FeW3 (Fm-3m)

This crystal was derived from W (Im-3m) by replacing 25% of the W by Fe in an ordered pattern.

Structure relaxed by PBEsol in the program VASP. Also run on that structure: SCAN (GPAW). Relaxed separately: the machine-learned potential MACE-MPA-0.

Computing times, on virtual CPUs of a shared server
Method | k-points | One run
PBEsol (VASP) | 12×12×12 | not given
SCAN (GPAW) | 12×12×12 | 3.5 min on 4 CPUs
MACE-MPA-0 | n/a | under 1 s on 1 CPU
One run is the wall time to compute the 4-atom cell from scratch, at fixed geometry with those k-points, plus any analysis of its bands, orbitals and charges, which differs between methods.

The plasma energy is the unscreened one, from the bands' slopes on the Fermi surface, which was sampled on a fine grid of its own, and not on the k-mesh. It is not the plasmon's energy, which is shifted by transitions between bands. Among metals that have been measured, Drude fits to optical data mostly come within 10% of such values for simple and noble metals. They are up to about 40% lower for transition metals and their compounds, and lower still for strongly correlated ones. Spin-orbit coupling can matter with W: in tests on metals with 5d elements, it lowered the plasma energy by 5% typically and 17% at most. Bulk FeW3 was computed with parallel spins. At its relaxed geometry under PBEsol, the lower of two antiparallel starts ends within 15 meV per magnetic atom, so the true order is left open.

Method | Formation energy (eV/atom) | Spin moment per atom (μB) | Volume per atom (Å³) | Drude plasma energy (mean over directions), in eV
PBEsol | 0.164 | 0.46 | 14.61 | 3.54
MACE-MPA-0 | 0.162 | n/a | 15.01 | n/a
SCAN | n/a | 0.51 | n/a | n/a

It has no band gap in PBEsol, and the states at the Fermi level are mainly W d and Fe d.

At 0 K, PBEsol finds no imaginary vibration at the zone centre. In PBEsol it is unstable against its elements.

Cubic, Fm-3m (No. 225), with a = 6.160 Å
Fe 4a (0, 0, 0)
W 4b (0, 0, 1/2), 8c (1/4, 1/4, 1/4)